Relaxed structures: TaTi3Si2Ge2

A uniaxial stress strained TaTi3Si2Ge2 along [010]. Positive strain is tensile. Indices refer to the conventional cell of the ordered crystal (Pmmm). The atoms and the rest of the lattice relaxed, so that the only stress is the imposed one.

TaTi3Si2Ge2 (Pmmm), +1.5% uniaxial strain along [010], relaxed in r2SCAN (VASP):
{"group": "Pmmm", "cell": {"a": 3.635, "b": 4.634, "c": 7.451}, "sites": [["Ge", "2s", 0.5, 0, 0.2554], ["Si", "2r", 0, 0.5, 0.2496], ["Ta", "1a", 0, 0, 0], ["Ti", "1c", 0, 0, 0.5], ["Ti", "1f", 0.5, 0.5, 0], ["Ti", "1h", 0.5, 0.5, 0.5]]}

TaTi3Si2Ge2 (Pmmm), +1.5% uniaxial strain along [010], relaxed in PBE (VASP):
{"group": "Pmmm", "cell": {"a": 3.647, "b": 4.647, "c": 7.503}, "sites": [["Ge", "2s", 0.5, 0, 0.2558], ["Si", "2r", 0, 0.5, 0.2496], ["Ta", "1a", 0, 0, 0], ["Ti", "1c", 0, 0, 0.5], ["Ti", "1f", 0.5, 0.5, 0], ["Ti", "1h", 0.5, 0.5, 0.5]]}

TaTi3Si2Ge2 (Pmmm), +3% uniaxial strain along [010], relaxed in r2SCAN (VASP):
{"group": "Pmmm", "cell": {"a": 3.637, "b": 4.703, "c": 7.406}, "sites": [["Ge", "2s", 0.5, 0, 0.2554], ["Si", "2r", 0, 0.5, 0.2496], ["Ta", "1a", 0, 0, 0], ["Ti", "1c", 0, 0, 0.5], ["Ti", "1f", 0.5, 0.5, 0], ["Ti", "1h", 0.5, 0.5, 0.5]]}

TaTi3Si2Ge2 (Pmmm), +3% uniaxial strain along [010], relaxed in PBE (VASP):
{"group": "Pmmm", "cell": {"a": 3.648, "b": 4.716, "c": 7.461}, "sites": [["Ge", "2s", 0.5, 0, 0.2558], ["Si", "2r", 0, 0.5, 0.2496], ["Ta", "1a", 0, 0, 0], ["Ti", "1c", 0, 0, 0.5], ["Ti", "1f", 0.5, 0.5, 0], ["Ti", "1h", 0.5, 0.5, 0.5]]}

TaTi3Si2Ge2 (Pmmm), +4.5% uniaxial strain along [010], relaxed in r2SCAN (VASP):
{"group": "Pmmm", "cell": {"a": 3.639, "b": 4.771, "c": 7.366}, "sites": [["Ge", "2s", 0.5, 0, 0.2554], ["Si", "2r", 0, 0.5, 0.2496], ["Ta", "1a", 0, 0, 0], ["Ti", "1c", 0, 0, 0.5], ["Ti", "1f", 0.5, 0.5, 0], ["Ti", "1h", 0.5, 0.5, 0.5]]}

TaTi3Si2Ge2 (Pmmm), +4.5% uniaxial strain along [010], relaxed in PBE (VASP):
{"group": "Pmmm", "cell": {"a": 3.647, "b": 4.785, "c": 7.427}, "sites": [["Ge", "2s", 0.5, 0, 0.2558], ["Si", "2r", 0, 0.5, 0.2496], ["Ta", "1a", 0, 0, 0], ["Ti", "1c", 0, 0, 0.5], ["Ti", "1f", 0.5, 0.5, 0], ["Ti", "1h", 0.5, 0.5, 0.5]]}

TaTi3Si2Ge2 (Pmmm), +4.5% uniaxial strain along [010], other dimensions held, relaxed in r2SCAN (VASP):
{"group": "Pmmm", "cell": {"a": 3.637, "b": 4.771, "c": 7.493}, "sites": [["Ge", "2s", 0.5, 0, 0.2549], ["Si", "2r", 0, 0.5, 0.2494], ["Ta", "1a", 0, 0, 0], ["Ti", "1c", 0, 0, 0.5], ["Ti", "1f", 0.5, 0.5, 0], ["Ti", "1h", 0.5, 0.5, 0.5]]}

TaTi3Si2Ge2 (Pmmm), +4.5% uniaxial strain along [010], other dimensions held, relaxed in PBE (VASP):
{"group": "Pmmm", "cell": {"a": 3.65, "b": 4.785, "c": 7.542}, "sites": [["Ge", "2s", 0.5, 0, 0.2553], ["Si", "2r", 0, 0.5, 0.2494], ["Ta", "1a", 0, 0, 0], ["Ti", "1c", 0, 0, 0.5], ["Ti", "1f", 0.5, 0.5, 0], ["Ti", "1h", 0.5, 0.5, 0.5]]}
